Relaxed structures: Fe2Pt3Ni3

One point defect at a time was put into strained Fe2Pt3Ni3: Ni-on-Fe antisite (next to 4 Ni and 8 Pt); Fe vacancy (next to 8 Ni and 4 Pt). The perfect cell has 32 atoms. Its lattice was held, and the atoms relaxed.

Fe2Pt3Ni3 (P-4m2), under -2% of biaxial strain in the (001) plane, spin-polarized, relaxed in PBEsol (VASP):
{"group": "P-4m2", "cell": {"a": 3.603, "c": 7.611}, "sites": [["Fe", "1a", 0, 0, 0], ["Fe", "1d", 0, 0, 0.5], ["Ni", "1c", 0.5, 0.5, 0.5], ["Ni", "2g", 0, 0.5, 0.7414], ["Pt", "1b", 0.5, 0.5, 0], ["Pt", "2g", 0, 0.5, 0.2617]]}

A neutral Ni-on-Fe antisite (next to 4 Ni and 8 Pt) in Fe2Pt3Ni3 (P-4m2), under -2% of biaxial strain in the (001) plane, 32-atom cell, spin-polarized, relaxed in PBEsol (VASP):
{"group": "I-4m2", "cell": {"a": 7.206, "c": 15.222}, "sites": [["Fe", "2b", 0, 0, 0.5], ["Fe", "2c", 0, 0.5, 0.25], ["Fe", "2d", 0, 0.5, 0.75], ["Fe", "4e", 0, 0, 0.2498], ["Fe", "4f", 0, 0.5, 0.5001], ["Ni", "2a", 0, 0, 0], ["Ni", "8h", 0.2498, 0.2502, 0.75], ["Ni", "8i", 0, 0.2492, 0.3711], ["Ni", "8i", 0, 0.2504, 0.8698], ["Pt", "8g", 0.2495, 0.2495, 0], ["Pt", "8i", 0, 0.25, 0.6306], ["Pt", "8i", 0, 0.2506, 0.1308]]}

A neutral Fe vacancy (next to 8 Ni and 4 Pt) in Fe2Pt3Ni3 (P-4m2), under -2% of biaxial strain in the (001) plane, 32-atom cell, spin-polarized, relaxed in PBEsol (VASP):
{"group": "I-4m2", "cell": {"a": 7.206, "c": 15.222}, "sites": [["Fe", "2a", 0, 0, 0], ["Fe", "2b", 0, 0, 0.5], ["Fe", "2c", 0, 0.5, 0.25], ["Fe", "4e", 0, 0, 0.2503], ["Fe", "4f", 0, 0.5, 0.5018], ["Ni", "8h", 0.2495, 0.2505, 0.75], ["Ni", "8i", 0, 0.249, 0.3702], ["Ni", "8i", 0, 0.249, 0.871], ["Pt", "8g", 0.2496, 0.2496, 0.5], ["Pt", "8i", 0, 0.2508, 0.1309], ["Pt", "8i", 0, 0.2544, 0.6326]]}
